Crystal record: CaSbS2Br (C2/m)

The starting structure is a calculated one, made by putting other elements into a structure from the Materials Project or the Crystallography Open Database and relaxing it with the learned potential PET-OMat.

Structure relaxed by r2SCAN+D3(BJ) in the program VASP. Also run on that structure: the hybrid HSE06+D3(BJ) (VASP).

Computing times, on virtual CPUs of a shared Intel Xeon server
Method | k-points | One run
r2SCAN+D3(BJ) (VASP) | 7×7×3 | not given
r2SCAN+rVV10 (VASP) | 7×7×3 | not given
TASK (GPAW) | 7×7×3 | 4.9 min on 8 CPUs
DD-RSH-CAM (VASP) | 4×4×2 | not given
HSE06+D3(BJ) (VASP) | 4×4×2 | not given
One run is the wall time to compute the 10-atom cell from scratch, at fixed geometry with those k-points, plus any analysis of its bands, orbitals and charges, which differs between methods. One run of DD-RSH-CAM (VASP) leaves out the run for its permittivity.

Spin-orbit coupling is left out of the properties listed below, though the crystal holds Sb. The formation energy's elemental references include the Br2 molecule and the S8 molecule. For the thermal conductivity, force constants were fitted to randomly displaced supercells, with k-meshes of their own, for the phonons' Boltzmann equation with three-phonon, four-phonon and isotope scattering. The crystal is perfect, ordered and at its 0 K volume, and conduction and scattering by electrons are left out. With r2SCAN or PBEsol, half of about 90 measured crystals came within a fifth and nine in ten within a factor of 2, not counting the softest and most anharmonic, for which no value is given. Heat that tunnels between modes is added, by Wigner's formula. Where no program gave Born charges under r2SCAN, PBEsol's were used, which in eleven tests changed a value by up to 4%. A learned potential lacks long-range dipole forces, and is typically 10 to 25% from DFT.

The crystal is monoclinic (C2/m). Its primitive cell in POSCAR format:
CaSbS2Br
1.0
6.6585 -1.9875 0.0167
6.6585 1.9875 0.0167
-0.2022 0 10.0241
S Ca Br Sb
4 2 2 2
Direct
0.0956 0.0956 0.7563
0.9044 0.9044 0.2437
0.3528 0.3528 0.9528
0.6472 0.6472 0.0472
0 0 0
0 0 0.5
0.3652 0.3652 0.5901
0.6348 0.6348 0.4099
0.2849 0.2849 0.1818
0.7151 0.7151 0.8182

Band gap (eV): r2SCAN+D3(BJ) gives 1.82, HSE06+D3(BJ) gives 2.28
Formation energy (eV/atom): r2SCAN+D3(BJ) gives −1.440
Volume per atom (Å³): r2SCAN+D3(BJ) gives 26.53
Mean lattice thermal conductivity at 300 K (W/(m K)): r2SCAN+D3(BJ) gives 1.51

In r2SCAN+D3(BJ) the gap is indirect; the valence edge is mainly S p; the conduction edge is mainly Sb p.

At 0 K, r2SCAN+D3(BJ) finds no imaginary vibration at the zone centre.